Relaxed structures: AgCu2Sb

In AgCu2Sb at 4.5 GPa, every Cu atom was replaced by Ni or Au. Each began in the structure of AgCu2Sb, and the atoms and the lattice relaxed at 4.5 GPa within its symmetry.

AgNi2Sb (R-3m), at 4.5 GPa, relaxed in r2SCAN (VASP):
{"group": "R-3m", "cell": {"a": 4.3, "c": 21.699}, "sites": [["Ag", "6c", 0, 0, 0.37], ["Ni", "3a", 0, 0, 0], ["Ni", "3b", 0, 0, 0.5], ["Ni", "6c", 0, 0, 0.1136], ["Sb", "6c", 0, 0, 0.2312]]}

AgNi2Sb (R-3m), at 4.5 GPa, relaxed in PBEsol (VASP):
{"group": "R-3m", "cell": {"a": 4.279, "c": 21.479}, "sites": [["Ag", "6c", 0, 0, 0.3702], ["Ni", "3a", 0, 0, 0], ["Ni", "3b", 0, 0, 0.5], ["Ni", "6c", 0, 0, 0.1138], ["Sb", "6c", 0, 0, 0.2319]]}

AgAu2Sb (R-3m), at 4.5 GPa, relaxed in r2SCAN (VASP):
{"group": "R-3m", "cell": {"a": 4.735, "c": 23.586}, "sites": [["Ag", "6c", 0, 0, 0.3687], ["Au", "3a", 0, 0, 0], ["Au", "3b", 0, 0, 0.5], ["Au", "6c", 0, 0, 0.1192], ["Sb", "6c", 0, 0, 0.2442]]}

AgAu2Sb (R-3m), at 4.5 GPa, relaxed in PBEsol (VASP):
{"group": "R-3m", "cell": {"a": 4.701, "c": 23.056}, "sites": [["Ag", "6c", 0, 0, 0.3718], ["Au", "3a", 0, 0, 0], ["Au", "3b", 0, 0, 0.5], ["Au", "6c", 0, 0, 0.1214], ["Sb", "6c", 0, 0, 0.2468]]}
